Relaxed structures from a DFT study of P on O's site in HfO2 (P21/c)

They can include metastable forms and reference structures, such as a clean host or a free molecule. Learned potentials proposed many of the starting structures, and made any amorphous part.

A periodic cell (Hf48O95P, charge +3), relaxed in r2SCAN:
144
Lattice="-4.249 10.3634 -5.2171 -4.249 -10.3634 -5.2171 -6.8419 0 10.4537" pbc="T T T"
Hf -7.537 0.212 -9.071
O -8.885 1.357 -7.874
O -8.337 -1.069 -7.383
O -6.851 -4.281 -7.006
Hf -10.348 -0.208 -6.637
P -7.359 -0.187 -6.333
Hf -8.123 -2.965 -6.209
Hf -8.139 2.518 -6.179
O -6.298 3.334 -6.104
O -6.3 -6.894 -5.992
O -6.405 -1.485 -5.986
O -4.488 1.244 -5.359
O -4.46 -9.109 -5.344
O -4.515 -3.902 -5.323
O -9.71 1.288 -5.282
O -4.501 6.425 -5.332
O -9.215 -1.366 -5.025
O -7.257 -3.478 -4.427
O -7.357 1.854 -4.314
Hf -5.657 7.914 -4.249
Hf -5.547 -7.547 -4.117
Hf -10.75 -2.384 -4.051
Hf -5.527 -2.381 -4.07
Hf -5.571 2.812 -4.125
Hf -8.478 -4.999 -3.662
Hf -3.344 -4.972 -3.676
Hf -8.473 0.209 -3.708
Hf -3.342 0.235 -3.695
Hf -8.496 5.4 -3.663
Hf -3.348 5.41 -3.689
O -6.717 4.379 -3.46
O -6.759 -6.071 -3.398
O -11.891 -0.868 -3.37
O -6.742 -0.867 -3.433
O -10.037 -3.849 -2.702
O -4.934 -3.824 -2.709
O -10.051 1.335 -2.697
O -4.915 1.359 -2.732
O -4.907 6.669 -2.701
O -4.47 -6.473 -2.459
O -9.564 -1.322 -2.462
O -4.441 -1.328 -2.51
O -9.546 3.853 -2.491
O -4.44 3.887 -2.482
O -7.732 -4.294 -1.812
O -2.631 -4.346 -1.773
O -12.858 0.87 -1.761
O -7.729 0.851 -1.805
O -2.61 0.879 -1.816
O -7.728 6.062 -1.807
Hf -6.059 -5.388 -1.507
Hf -11.119 -0.202 -1.497
Hf -6.01 -0.197 -1.519
Hf -6.05 4.931 -1.527
Hf -8.892 -2.782 -1.072
Hf -3.831 -2.817 -1.104
Hf -8.897 2.366 -1.1
Hf -3.77 2.388 -1.069
Hf -8.927 7.552 -1.064
O -7.2 -6.898 -0.775
O -12.308 -1.713 -0.777
O -7.154 -1.72 -0.805
O -2.093 -1.733 -0.847
O -7.168 3.445 -0.818
O -7.225 8.653 -0.759
O -10.464 -3.911 -0.102
O -5.375 -3.937 -0.104
O -5.312 1.244 -0.102
O -10.446 1.269 -0.101
O -10.486 6.436 -0.092
O -5.374 6.362 -0.089
O -9.986 -6.428 0.132
O -4.892 -6.436 0.129
O -4.832 -1.263 0.125
O -9.974 -1.247 0.119
O -9.962 3.928 0.117
O -4.855 3.893 0.133
O -8.196 -8.64 0.837
O -13.269 -3.456 0.825
O -3.094 -3.454 0.786
O -8.154 -3.445 0.821
O -8.119 1.723 0.787
O -2.973 1.676 0.816
O -8.179 6.883 0.813
O -13.233 1.733 0.86
Hf -6.493 -7.572 1.134
Hf -11.529 -2.401 1.072
Hf -6.424 -2.375 1.092
Hf -11.516 2.833 1.081
Hf -6.417 2.804 1.098
Hf -9.325 -4.955 1.534
Hf -9.249 0.222 1.48
Hf -4.188 0.207 1.53
Hf -9.328 5.386 1.539
O -7.623 -6.042 1.827
O -12.642 -0.833 1.836
O -7.563 -0.848 1.799
O -12.716 4.324 1.806
O -7.603 4.302 1.816
O -2.316 -0.87 1.882
O -10.901 -3.852 2.518
O -5.796 -3.841 2.514
O -10.866 1.327 2.49
O -5.747 1.33 2.494
O -10.904 6.5 2.523
O -10.421 -6.514 2.747
O -10.293 -1.385 2.7
O -5.267 -1.329 2.737
O -10.412 3.835 2.732
O -5.295 3.854 2.741
O -10.434 9.023 2.764
O -8.588 -4.339 3.439
O -8.601 0.855 3.425
O -3.462 0.887 3.426
O -8.582 6.053 3.428
Hf -11.646 -0.203 3.613
Hf -11.972 -5.392 3.72
Hf -6.861 -5.396 3.712
Hf -6.861 -0.219 3.713
Hf -11.986 4.949 3.695
Hf -6.864 4.978 3.705
Hf -9.753 -7.964 4.132
Hf -9.754 7.539 4.145
Hf -9.716 -2.853 4.162
Hf -9.724 2.41 4.156
Hf -4.674 2.389 4.158
O -8.032 -6.907 4.429
O -8.028 -1.736 4.425
O -8.037 3.473 4.434
O -6.237 1.262 5.109
O -10.85 -1.275 5.312
O -10.862 3.935 5.344
O -10.835 -6.434 5.37
O -5.74 -1.256 5.36
O -10.871 9.085 5.4
O -9.031 1.746 6.043
O -9.03 -3.458 6.061
Hf -7.299 -2.38 6.33
Hf -7.301 2.818 6.327
Hf -5.107 0.213 6.77
O -8.479 -0.856 7.023
O -8.491 4.322 7.052
O -6.664 1.339 7.727
Hf -7.751 -0.206 8.907

A periodic cell (Hf48O95P, atomic moments summing to 0.6 μB), relaxed in r2SCAN:
144
Lattice="-4.249 10.3634 -5.2171 -4.249 -10.3634 -5.2171 -6.8419 0 10.4537" pbc="T T T"
Hf -7.597 0.175 -8.933
O -8.674 -1.368 -7.723
O -6.904 -4.425 -6.999
Hf -10.234 -0.204 -6.724
Hf -7.989 -2.849 -6.313
P -7.134 0.389 -6.235
Hf -8.232 2.569 -6.234
O -6.111 -2.008 -6.144
O -6.356 3.403 -6.053
O -4.485 -9.133 -5.333
O -4.444 -3.993 -5.316
O -4.431 1.231 -5.329
O -9.748 1.319 -5.302
O -4.494 6.424 -5.336
O -9.17 -1.297 -5.101
O -7.303 -3.451 -4.402
O -7.315 6.941 -4.395
Hf -5.561 -2.413 -4.155
O -7.465 1.997 -4.187
Hf -5.595 -7.555 -4.139
Hf -10.696 -2.371 -4.127
Hf -5.616 2.809 -4.121
Hf -5.576 7.978 -4.128
Hf -8.419 0.225 -3.768
Hf -8.496 -4.967 -3.707
Hf -3.35 -4.981 -3.689
Hf -3.336 0.214 -3.682
Hf -8.465 5.43 -3.668
Hf -3.36 5.366 -3.701
O -6.7 4.416 -3.453
O -6.775 -6.04 -3.427
O -11.873 -0.873 -3.398
O -6.723 -0.889 -3.443
O -4.91 -8.983 -2.736
O -10.058 -3.852 -2.723
O -4.927 -3.838 -2.726
O -10.05 1.322 -2.704
O -4.935 1.324 -2.739
O -4.906 6.513 -2.724
O -4.493 -6.452 -2.497
O -9.548 -1.338 -2.506
O -4.419 -1.337 -2.501
O -9.548 3.843 -2.477
O -4.451 3.821 -2.506
O -7.761 -4.297 -1.814
O -2.622 -4.335 -1.785
O -12.845 0.848 -1.763
O -7.734 0.812 -1.798
O -2.613 0.853 -1.802
O -7.729 6.048 -1.783
Hf -6.073 -5.345 -1.526
Hf -11.106 -0.222 -1.523
Hf -6.009 -0.234 -1.533
Hf -6.002 4.969 -1.529
Hf -8.918 -2.788 -1.085
Hf -3.786 -2.8 -1.089
Hf -8.882 2.344 -1.109
Hf -3.795 2.359 -1.092
Hf -8.901 7.559 -1.067
O -7.201 -6.887 -0.797
O -12.29 -1.745 -0.79
O -7.178 -1.74 -0.809
O -2.054 -1.735 -0.808
O -7.168 3.441 -0.836
O -2.058 3.418 -0.824
O -7.198 8.656 -0.805
O -10.473 -3.926 -0.107
O -5.362 -3.899 -0.119
O -10.459 1.25 -0.101
O -5.355 1.244 -0.123
O -10.468 6.423 -0.099
O -5.348 6.42 -0.12
O -9.981 -6.437 0.123
O -4.949 -6.364 0.149
O -9.978 -1.257 0.101
O -4.866 -1.256 0.114
O -9.977 3.909 0.131
O -4.867 3.913 0.107
O -8.2 -8.624 0.84
O -13.283 -3.461 0.848
O -8.16 -3.466 0.814
O -8.142 1.715 0.796
O -3.054 1.718 0.804
O -8.165 6.895 0.816
O -13.279 1.711 0.896
Hf -6.475 -7.574 1.132
Hf -11.552 -2.393 1.094
Hf -6.436 -2.382 1.084
Hf -11.541 2.785 1.108
Hf -6.43 2.799 1.077
Hf -9.331 -4.974 1.53
Hf -9.295 0.205 1.5
Hf -4.212 0.208 1.532
Hf -9.329 5.383 1.531
O -7.628 -6.056 1.836
O -7.585 -0.86 1.793
O -2.472 -0.853 1.808
O -12.665 -0.834 1.83
O -12.722 4.299 1.822
O -7.609 4.3 1.801
O -10.908 -3.894 2.512
O -5.793 -3.848 2.508
O -10.879 1.282 2.516
O -5.783 1.331 2.493
O -10.9 6.49 2.513
O -10.409 -6.548 2.745
O -10.291 -1.441 2.677
O -5.296 -1.341 2.731
O -10.419 3.814 2.738
O -5.301 3.843 2.723
O -10.412 9.006 2.749
O -8.578 -4.353 3.434
O -8.591 0.841 3.424
O -3.472 0.869 3.421
O -8.593 6.026 3.434
Hf -11.98 -5.43 3.706
Hf -6.855 -5.425 3.719
Hf -11.714 -0.32 3.725
Hf -6.865 -0.231 3.704
Hf -11.993 4.941 3.711
Hf -6.864 4.959 3.697
Hf -4.648 2.368 4.136
Hf -9.758 7.533 4.15
Hf -9.767 -8.006 4.165
Hf -9.722 -2.878 4.153
Hf -9.739 2.369 4.156
O -8.043 -6.932 4.446
O -8.021 -1.755 4.417
O -8.032 3.447 4.419
O -6.222 1.244 5.105
O -10.871 3.911 5.335
O -10.844 -6.477 5.363
O -10.768 -1.293 5.352
O -5.731 -1.263 5.353
O -10.834 9.095 5.357
O -8.998 1.717 6.047
O -8.998 -3.484 6.053
Hf -7.292 -2.39 6.323
Hf -7.285 2.794 6.316
Hf -5.087 0.206 6.763
O -8.462 -0.876 7.034
O -8.468 4.3 7.018
O -6.65 1.317 7.729
Hf -7.729 -0.229 8.926

A periodic cell (Hf48O95P, charge +2, atomic moments summing to 0.7 μB), relaxed in r2SCAN:
144
Lattice="-4.249 10.3634 -5.2171 -4.249 -10.3634 -5.2171 -6.8419 0 10.4537" pbc="T T T"
Hf -7.696 0.145 -9.004
O -9.109 1.297 -7.882
O -8.66 -1.312 -7.719
P -6.173 2.197 -7.361
O -6.852 -4.281 -7.036
Hf -10.298 -0.251 -6.735
Hf -8.018 -2.787 -6.303
Hf -8.38 2.446 -6.207
O -6.365 3.36 -6.137
O -6.335 -1.592 -6.003
O -4.48 1.263 -5.366
O -4.47 6.465 -5.356
O -4.505 -9.107 -5.328
O -4.488 -3.913 -5.335
O -9.73 1.23 -5.287
O -9.121 -1.251 -5.105
O -7.303 1.653 -4.56
O -7.273 -3.439 -4.433
O -7.299 6.908 -4.412
Hf -5.592 -7.522 -4.133
Hf -10.694 -2.364 -4.122
Hf -5.571 -2.348 -4.128
Hf -5.567 2.775 -4.102
Hf -5.599 7.971 -4.148
Hf -8.479 -4.936 -3.711
Hf -3.351 -4.942 -3.699
Hf -8.476 0.206 -3.679
Hf -3.331 0.232 -3.693
Hf -8.474 5.417 -3.669
Hf -3.355 5.405 -3.705
O -6.765 4.274 -3.463
O -6.77 -6.021 -3.423
O -11.866 -0.86 -3.399
O -6.761 -0.878 -3.388
O -10.042 -3.826 -2.721
O -4.923 -3.816 -2.716
O -4.924 1.348 -2.742
O -10.032 1.351 -2.711
O -4.921 6.526 -2.742
O -4.509 -6.486 -2.477
O -9.553 -1.313 -2.482
O -4.432 -1.311 -2.502
O -9.566 3.864 -2.476
O -4.438 3.851 -2.504
O -2.622 -4.354 -1.768
O -7.745 -4.27 -1.816
O -12.841 0.887 -1.792
O -7.693 0.917 -1.845
O -2.613 0.885 -1.813
O -7.711 6.054 -1.815
Hf -6.065 -5.336 -1.529
Hf -11.118 -0.183 -1.512
Hf -6.007 -0.214 -1.518
Hf -5.993 4.976 -1.53
Hf -8.914 -2.775 -1.065
Hf -3.793 -2.797 -1.092
Hf -8.883 2.398 -1.091
Hf -3.778 2.389 -1.078
Hf -8.906 7.549 -1.078
O -7.167 -6.901 -0.798
O -7.196 -1.689 -0.781
O -2.065 -1.73 -0.826
O -7.163 3.485 -0.81
O -2.063 3.48 -0.792
O -7.186 8.625 -0.801
O -12.313 -1.664 -0.749
O -10.488 -3.888 -0.097
O -5.355 -3.917 -0.11
O -10.437 1.278 -0.127
O -5.331 1.265 -0.123
O -10.47 6.445 -0.093
O -5.341 6.452 -0.129
O -9.979 -6.411 0.125
O -4.861 -1.257 0.11
O -9.99 -1.242 0.131
O -9.952 3.939 0.125
O -4.856 3.941 0.108
O -4.919 -6.416 0.161
O -8.191 -8.616 0.829
O -8.154 -3.456 0.813
O -13.279 -3.426 0.829
O -13.262 1.645 0.822
O -8.103 1.721 0.777
O -3.025 1.725 0.811
O -8.146 6.902 0.807
Hf -11.565 -2.351 1.108
Hf -6.423 -2.379 1.093
Hf -11.508 2.796 1.104
Hf -6.413 2.824 1.084
Hf -6.518 -7.539 1.153
Hf -9.347 -4.939 1.536
Hf -9.232 0.214 1.487
Hf -4.218 0.22 1.519
Hf -9.301 5.395 1.522
O -12.662 4.457 1.73
O -7.644 -6.034 1.84
O -7.56 -0.883 1.83
O -2.482 -0.865 1.796
O -7.593 4.317 1.813
O -12.768 -0.797 1.923
O -10.907 -3.838 2.507
O -5.79 -3.846 2.512
O -10.697 1.255 2.459
O -5.764 1.346 2.491
O -10.886 6.523 2.512
O -10.424 -6.508 2.745
O -10.379 -1.367 2.736
O -5.259 -1.338 2.728
O -10.376 3.855 2.731
O -5.286 3.867 2.729
O -10.416 9.033 2.734
O -8.594 -4.325 3.446
O -8.508 0.875 3.432
O -3.472 0.875 3.417
O -8.574 6.072 3.423
Hf -11.917 5.062 3.647
Hf -11.984 -5.379 3.707
Hf -6.873 -5.399 3.732
Hf -11.808 -0.282 3.718
Hf -6.828 -0.218 3.712
Hf -6.851 4.987 3.701
Hf -9.766 -7.973 4.143
Hf -9.696 2.371 4.117
Hf -4.651 2.387 4.131
Hf -9.73 7.571 4.135
Hf -9.726 -2.83 4.16
O -8.039 -6.923 4.438
O -8.021 -1.726 4.424
O -8.035 3.489 4.428
O -6.213 1.27 5.114
O -10.812 -1.252 5.345
O -5.716 -1.252 5.344
O -10.946 3.934 5.322
O -10.863 9.112 5.322
O -10.838 -6.439 5.374
O -9.026 1.748 6.03
O -9.038 -3.409 6.069
Hf -7.292 -2.359 6.306
Hf -7.293 2.823 6.317
Hf -5.089 0.222 6.757
O -8.465 -0.842 7.021
O -8.49 4.321 7.034
O -6.657 1.346 7.729
Hf -7.748 -0.208 8.9

A periodic cell (Hf48O95P, charge +5), relaxed in r2SCAN:
144
Lattice="-4.249 10.3634 -5.2171 -4.249 -10.3634 -5.2171 -6.8419 0 10.4537" pbc="T T T"
Hf -7.712 0.008 -8.957
O -9.006 1.275 -7.826
O -8.658 -1.349 -7.727
O -6.888 -4.317 -7.032
Hf -10.305 -0.243 -6.73
O -6.237 3.039 -6.65
Hf -8.067 -2.842 -6.285
Hf -8.368 2.46 -6.176
O -6.267 -6.914 -6.008
O -6.352 -1.709 -5.993
O -4.463 6.426 -5.358
O -4.335 -9.121 -5.29
O -4.49 -3.947 -5.323
O -9.715 1.247 -5.269
O -4.508 1.167 -5.296
O -9.115 -1.246 -5.116
O -7.271 1.688 -4.607
O -7.302 -3.468 -4.415
O -7.312 6.896 -4.413
Hf -5.623 7.936 -4.155
Hf -5.562 -7.533 -4.128
Hf -5.591 -2.415 -4.08
Hf -10.683 -2.343 -4.112
Hf -5.535 2.702 -4.057
Hf -8.49 -4.969 -3.701
Hf -3.339 -4.969 -3.711
Hf -8.466 0.191 -3.673
Hf -3.326 0.191 -3.656
Hf -8.46 5.393 -3.675
Hf -3.373 5.399 -3.707
O -6.754 4.244 -3.525
O -6.754 -6.042 -3.428
O -6.741 -0.87 -3.41
O -11.87 -0.834 -3.372
O -4.903 -3.851 -2.707
O -10.041 -3.823 -2.716
O -10.038 1.342 -2.674
O -4.903 1.332 -2.691
O -4.942 6.503 -2.74
O -4.483 -6.517 -2.49
O -9.543 -1.298 -2.492
O -4.434 -1.336 -2.479
O -9.564 3.85 -2.518
O -4.428 3.829 -2.515
O -7.669 0.92 -1.866
O -7.747 -4.291 -1.807
O -2.591 0.864 -1.791
O -7.719 6.036 -1.821
O -2.63 -4.451 -1.743
O -12.873 0.897 -1.682
Hf -6.072 -5.357 -1.537
Hf -11.136 -0.175 -1.498
Hf -5.987 -0.227 -1.505
Hf -5.995 4.962 -1.542
Hf -8.904 -2.773 -1.084
Hf -3.791 -2.826 -1.086
Hf -8.849 2.386 -1.122
Hf -3.756 2.379 -1.055
Hf -8.899 7.572 -1.088
O -7.169 -6.923 -0.791
O -2.057 -1.77 -0.845
O -12.312 -1.677 -0.751
O -7.184 -1.697 -0.798
O -7.149 3.456 -0.841
O -7.182 8.638 -0.799
O -10.484 -3.881 -0.101
O -5.365 -3.937 -0.105
O -5.315 1.25 -0.097
O -5.369 6.428 -0.12
O -10.486 1.319 -0.022
O -9.888 4.024 0.034
O -9.99 -6.404 0.111
O -4.909 -6.437 0.129
O -4.848 -1.276 0.119
O -9.99 -1.225 0.114
O -4.85 3.922 0.101
O -13.288 -3.421 0.845
O -8.161 -3.431 0.812
O -8.133 1.724 0.769
O -2.979 1.699 0.82
O -8.145 6.958 0.807
O -8.229 -8.61 0.86
Hf -11.365 3.024 0.937
Hf -11.562 -2.372 1.091
Hf -6.414 -2.389 1.072
Hf -6.412 2.813 1.076
Hf -6.537 -7.555 1.154
O -13.311 1.907 1.441
Hf -9.349 -4.92 1.509
Hf -9.222 0.175 1.476
Hf -4.218 0.214 1.527
Hf -9.242 5.452 1.524
O -12.594 4.476 1.674
O -7.645 -6.016 1.812
O -2.472 -0.869 1.801
O -7.578 -0.84 1.778
O -7.571 4.337 1.789
O -12.748 -0.799 1.901
O -10.905 -3.823 2.514
O -5.786 -3.845 2.501
O -5.796 1.342 2.501
O -10.877 6.535 2.512
O -10.439 -6.491 2.71
O -10.394 -1.315 2.738
O -5.318 -1.32 2.733
O -11.258 1.559 2.66
O -10.322 3.874 2.668
O -5.286 3.853 2.725
O -10.408 9.037 2.737
P -12.844 1.746 2.942
O -8.589 -4.32 3.427
O -8.739 0.881 3.363
O -3.476 0.875 3.423
O -8.559 6.079 3.42
Hf -6.848 -5.333 3.649
Hf -11.896 5.077 3.588
Hf -12.01 -5.361 3.698
Hf -6.87 -0.189 3.705
Hf -6.836 4.994 3.693
Hf -11.852 -0.444 3.85
Hf -9.828 -7.904 4.049
Hf -4.665 2.386 4.136
Hf -9.73 7.565 4.141
Hf -9.717 -2.847 4.17
Hf -9.724 2.437 4.213
O -8.047 -6.92 4.413
O -8.047 -1.694 4.413
O -8.058 3.498 4.427
O -6.219 -3.88 5.108
O -6.266 1.28 5.1
O -5.732 -1.218 5.33
O -11.038 3.884 5.27
O -10.885 9.069 5.321
O -10.798 -6.456 5.352
O -10.814 -1.338 5.398
O -9.026 -3.422 6.067
O -9.053 1.763 6.052
Hf -7.283 -2.356 6.294
Hf -7.3 2.833 6.306
Hf -5.103 0.21 6.773
O -8.445 -0.837 7.028
O -8.504 4.329 7.018
O -6.664 1.365 7.73
Hf -7.737 -0.226 8.912

A periodic cell (Hf48O95P, charge +4, atomic moments summing to 0.7 μB), relaxed in r2SCAN:
144
Lattice="-4.249 10.3634 -5.2171 -4.249 -10.3634 -5.2171 -6.8419 0 10.4537" pbc="T T T"
Hf -7.722 0.084 -8.985
O -9.089 1.279 -7.858
O -8.663 -1.315 -7.724
P -6.411 2.565 -7.735
O -6.851 -4.282 -7.021
Hf -10.313 -0.246 -6.729
Hf -8.031 -2.791 -6.292
Hf -8.371 2.445 -6.165
O -6.329 3.436 -6.16
O -6.345 -1.569 -6.008
O -4.495 1.252 -5.396
O -4.435 -9.108 -5.31
O -4.502 -3.909 -5.319
O -9.734 1.227 -5.276
O -4.464 6.462 -5.323
O -9.131 -1.259 -5.108
O -7.26 1.588 -4.655
O -7.279 -3.447 -4.438
O -7.289 6.864 -4.432
Hf -5.619 -7.537 -4.128
Hf -10.693 -2.368 -4.112
Hf -5.6 -2.332 -4.137
Hf -5.562 2.767 -4.147
Hf -5.625 7.96 -4.131
Hf -8.49 -4.943 -3.708
Hf -3.469 -4.911 -3.687
Hf -8.482 0.184 -3.692
Hf -3.331 0.22 -3.689
Hf -8.478 5.395 -3.665
Hf -3.345 5.405 -3.673
O -6.779 4.232 -3.462
O -6.777 -6.031 -3.415
O -11.882 -0.866 -3.363
O -6.777 -0.893 -3.379
O -4.919 1.344 -2.764
O -10.053 -3.833 -2.71
O -4.938 -3.82 -2.725
O -10.023 1.334 -2.706
O -4.925 6.523 -2.723
O -4.528 -6.487 -2.465
O -9.553 -1.314 -2.483
O -4.44 -1.324 -2.503
O -9.571 3.85 -2.482
O -4.437 3.851 -2.509
O -7.656 0.939 -1.896
O -7.75 -4.267 -1.819
O -2.59 -4.329 -1.836
O -2.607 0.879 -1.818
O -7.709 6.051 -1.821
O -12.847 0.913 -1.705
Hf -6.098 -5.355 -1.51
Hf -11.125 -0.198 -1.516
Hf -5.995 -0.222 -1.522
Hf -5.986 4.973 -1.532
Hf -8.912 -2.774 -1.063
Hf -3.791 -2.805 -1.086
Hf -8.816 2.392 -1.136
Hf -3.79 2.381 -1.088
Hf -8.897 7.551 -1.077
O -7.19 -6.907 -0.778
O -7.206 -1.671 -0.769
O -2.077 -1.73 -0.804
O -7.147 3.482 -0.802
O -2.064 3.462 -0.784
O -7.193 8.635 -0.781
O -12.321 -1.662 -0.727
O -12.283 3.484 -0.686
O -10.496 -3.879 -0.083
O -5.355 -3.932 -0.112
O -10.417 1.284 -0.136
O -5.334 1.255 -0.121
O -10.45 6.437 -0.093
O -5.348 6.445 -0.117
O -9.997 -6.417 0.133
O -4.86 -1.273 0.113
O -9.997 -1.232 0.138
O -9.888 3.949 0.103
O -4.854 3.93 0.113
O -4.933 -6.441 0.165
O -8.21 -8.637 0.849
O -8.147 -3.479 0.799
O -8.122 1.711 0.776
O -3.019 1.699 0.803
O -8.143 6.907 0.814
O -13.279 -3.414 0.853
Hf -11.274 2.753 0.988
Hf -11.557 -2.365 1.113
Hf -6.425 -2.39 1.089
O -13.295 1.813 1.074
Hf -6.412 2.816 1.096
Hf -6.533 -7.567 1.162
Hf -9.346 -4.946 1.533
Hf -9.223 0.192 1.516
Hf -4.232 0.211 1.524
Hf -9.277 5.419 1.54
O -2.499 -0.881 1.814
O -7.607 4.301 1.831
O -7.659 -6.068 1.864
O -7.581 -0.907 1.852
O -12.771 -0.739 1.932
O -12.914 3.99 1.979
O -10.902 -3.851 2.522
O -5.792 -3.858 2.511
O -10.777 1.283 2.468
O -5.784 1.331 2.501
O -10.916 6.483 2.516
O -10.389 -1.378 2.746
O -5.278 -1.343 2.738
O -10.45 3.859 2.694
O -5.294 3.858 2.736
O -10.422 9.014 2.749
O -10.42 -6.52 2.766
O -8.573 -4.317 3.413
O -8.552 0.855 3.437
O -3.478 0.88 3.417
O -8.585 6.069 3.437
Hf -11.999 -5.387 3.715
Hf -6.858 -5.378 3.707
Hf -11.78 -0.291 3.73
Hf -6.842 -0.233 3.734
Hf -6.85 4.978 3.714
Hf -11.905 5.087 3.752
Hf -9.784 -7.929 4.15
Hf -9.71 2.372 4.13
Hf -4.669 2.374 4.139
Hf -9.719 -2.866 4.167
Hf -9.724 7.575 4.154
O -8.055 3.486 4.434
O -8.045 -1.737 4.457
O -6.231 1.26 5.125
O -10.806 -1.273 5.343
O -10.91 3.936 5.331
O -10.881 9.097 5.335
O -10.854 -6.426 5.383
O -5.73 -1.257 5.363
O -8.971 -3.588 6.034
O -9.034 1.734 6.024
Hf -7.292 -2.388 6.314
Hf -7.302 2.811 6.321
Hf -5.108 0.213 6.781
O -8.485 -0.894 7.045
O -8.485 4.316 7.052
O -6.662 1.339 7.744
Hf -7.755 -0.219 8.908

A periodic cell (Hf48O95P, charge +1), relaxed in r2SCAN:
144
Lattice="-4.249 10.3634 -5.2171 -4.249 -10.3634 -5.2171 -6.8419 0 10.4537" pbc="T T T"
Hf -7.694 0.166 -8.998
O -9.162 1.299 -7.9
O -8.666 -1.31 -7.712
P -6.222 2.059 -7.343
O -6.849 -4.28 -7.03
Hf -10.293 -0.246 -6.73
Hf -8.014 -2.783 -6.299
Hf -8.354 2.457 -6.251
O -6.311 3.298 -6.089
O -6.337 -1.594 -5.994
O -4.477 6.456 -5.352
O -4.515 -9.104 -5.33
O -4.489 -3.92 -5.333
O -9.715 1.232 -5.298
O -4.425 1.251 -5.311
O -9.125 -1.254 -5.099
O -7.317 1.671 -4.511
O -7.275 -3.438 -4.429
O -7.301 6.911 -4.407
Hf -5.595 -7.522 -4.13
Hf -10.698 -2.371 -4.123
Hf -5.567 -2.344 -4.125
Hf -5.572 2.769 -4.099
Hf -5.596 7.972 -4.141
Hf -3.343 -4.952 -3.696
Hf -8.481 -4.935 -3.709
Hf -8.475 0.215 -3.683
Hf -3.331 0.232 -3.69
Hf -8.473 5.415 -3.668
Hf -3.355 5.403 -3.702
O -6.755 4.288 -3.456
O -6.78 -6.021 -3.424
O -11.864 -0.87 -3.409
O -6.761 -0.877 -3.383
O -10.048 -3.83 -2.72
O -4.922 -3.811 -2.715
O -4.924 1.342 -2.724
O -10.032 1.35 -2.717
O -4.919 6.527 -2.737
O -4.53 -6.465 -2.482
O -9.559 -1.318 -2.477
O -4.431 -1.311 -2.492
O -9.567 3.862 -2.469
O -4.437 3.851 -2.493
O -2.635 -4.375 -1.754
O -7.749 -4.267 -1.815
O -12.819 0.898 -1.85
O -7.705 0.905 -1.828
O -2.608 0.884 -1.804
O -7.712 6.051 -1.809
Hf -6.064 -5.33 -1.526
Hf -11.119 -0.187 -1.514
Hf -6.012 -0.214 -1.514
Hf -5.995 4.972 -1.528
Hf -8.92 -2.775 -1.061
Hf -3.792 -2.801 -1.091
Hf -8.894 2.393 -1.08
Hf -3.781 2.385 -1.076
Hf -8.908 7.542 -1.073
O -7.165 -6.897 -0.802
O -12.318 -1.664 -0.751
O -7.198 -1.694 -0.776
O -2.062 -1.737 -0.826
O -7.168 3.484 -0.807
O -2.065 3.481 -0.792
O -7.188 8.621 -0.802
O -10.486 -3.894 -0.095
O -5.358 -3.909 -0.109
O -10.432 1.264 -0.132
O -5.335 1.264 -0.117
O -10.475 6.436 -0.088
O -5.341 6.449 -0.127
O -9.97 -6.412 0.125
O -9.992 -1.25 0.132
O -4.862 -1.256 0.114
O -9.97 3.923 0.138
O -4.861 3.94 0.112
O -4.913 -6.402 0.159
O -13.212 1.53 0.69
O -8.176 -8.619 0.812
O -8.153 -3.459 0.817
O -13.279 -3.432 0.828
O -8.098 1.716 0.781
O -3.034 1.728 0.813
O -8.153 6.889 0.81
Hf -6.5 -7.539 1.143
Hf -6.422 -2.381 1.098
Hf -11.57 -2.34 1.117
Hf -11.571 2.77 1.125
Hf -6.418 2.823 1.087
Hf -9.345 -4.94 1.542
Hf -9.236 0.212 1.491
Hf -4.218 0.219 1.523
Hf -9.323 5.38 1.53
O -12.646 4.475 1.727
O -7.642 -6.04 1.842
O -7.556 -0.884 1.834
O -2.487 -0.868 1.796
O -7.604 4.311 1.819
O -12.779 -0.824 1.924
O -10.908 -3.832 2.51
O -5.791 -3.849 2.516
O -10.655 1.286 2.454
O -5.764 1.346 2.493
O -10.893 6.519 2.522
O -10.424 -6.505 2.742
O -10.38 -1.349 2.732
O -5.256 -1.343 2.731
O -5.29 3.868 2.729
O -10.412 9.031 2.737
O -10.392 3.851 2.755
O -8.496 0.872 3.445
O -3.478 0.868 3.42
O -8.577 6.067 3.427
O -8.598 -4.32 3.451
Hf -11.981 -5.382 3.71
Hf -6.883 -5.41 3.742
Hf -11.841 -0.244 3.722
Hf -6.828 -0.223 3.716
Hf -11.933 5.021 3.663
Hf -6.854 4.985 3.704
Hf -9.761 -7.999 4.131
Hf -9.697 2.365 4.129
Hf -4.647 2.387 4.129
Hf -9.738 7.562 4.138
Hf -9.739 -2.814 4.161
O -8.056 -6.919 4.441
O -8.022 -1.73 4.428
O -8.029 3.486 4.433
O -6.202 1.267 5.114
O -5.718 -1.262 5.344
O -10.918 3.933 5.343
O -10.864 9.115 5.332
O -10.832 -6.45 5.378
O -10.815 -1.258 5.359
O -8.995 1.741 6.045
O -9.046 -3.401 6.076
Hf -7.295 -2.368 6.313
Hf -7.287 2.825 6.32
Hf -5.081 0.222 6.744
O -8.459 -0.846 7.027
O -8.485 4.324 7.037
O -6.652 1.341 7.728
Hf -7.746 -0.213 8.903
